Computed properties of Ca2Ru2Zn (Immm)

Ca2Ru2Zn was built from Ca2Ir2Zn (Immm) by replacing Ir by Ru.

We optimised the atoms and lattice with plane-wave PBEsol, keeping the symmetry. For comparison we relaxed it with the hybrid HSE06, the machine-learned potential PET-OMat-S and r2SCAN.

Computing times, on virtual CPUs of a shared AMD EPYC server
Method | k-points | One run
PBEsol | 12×12×12 | 79 s on 1 CPU
r2SCAN | 12×12×12 | 59 s on 1 CPU
HSE06 | 10×10×10 | 65 s on 12 CPUs
HISS | 10×10×10 | 40 s on 12 CPUs
PET-OMat-S | n/a | under 1 s on 1 CPU
PBEsol+DMFT (w2dynamics) | 8×8×8 | not given
One run is the wall time to compute the 5-atom cell from scratch, at fixed geometry with those k-points, plus any analysis of its bands, orbitals and charges, which differs between methods. DMFT's k-points and times are for primitive cells, which can have fewer atoms, and one run covers its bands and all the iterations of its loop.

HSE06 tends to make a metal's bands too wide and its moments too large, so a GGA is often nearer to measurement. The density of states is a broadened average over interpolated bands, and can be 20% or more from the value at the Fermi level itself.

data_Ca2Ru2Zn
_symmetry_space_group_name_H-M 'Immm'
_symmetry_Int_Tables_number 71
_cell_length_a 4.484
_cell_length_b 4.872
_cell_length_c 9.193
_cell_angle_alpha 90
_cell_angle_beta 90
_cell_angle_gamma 90
loop_
_atom_site_label
_atom_site_fract_x
_atom_site_fract_y
_atom_site_fract_z
Ca1 0 0 0.3038
Zn1 0.5 0 0
Ru1 0 0.2585 0

Property | Method and value
Formation energy (eV/atom) | PBEsol gives −0.022, HSE06 gives −0.100, PET-OMat-S gives −0.060, r2SCAN gives −0.105
Volume per atom (Å³) | PBEsol gives 20.08, HSE06 gives 20.79, PET-OMat-S gives 20.94, r2SCAN gives 20.59
Bulk modulus (GPa) | PBEsol gives 89, PET-OMat-S gives 73, r2SCAN gives 88
Density of states at E_F (states/eV per atom) | PBEsol gives 0.39, HSE06 gives 0.27, r2SCAN gives 0.36
Shear modulus (GPa) | PBEsol gives 42, PET-OMat-S gives 40, r2SCAN gives 41
Debye temperature from elasticity (K) | PBEsol gives 329, PET-OMat-S gives 323, r2SCAN gives 329
Highest phonon at Γ (cm⁻¹) | PBEsol gives 285, PET-OMat-S gives 273, r2SCAN gives 284

It has no band gap in PBEsol. It has none in HSE06 or HISS either. Dynamical mean-field theory (PBEsol+DMFT in w2dynamics; U = 4.7 eV and J = 0.62 eV on Ru d) describes the paramagnet at 600 K. Such results depend on U and J. The paramagnet is a Fermi liquid. It has a mass enhancement of 1.1 and no large unscreened d moment.

At 0 K, PBEsol finds no imaginary vibration at the zone centre.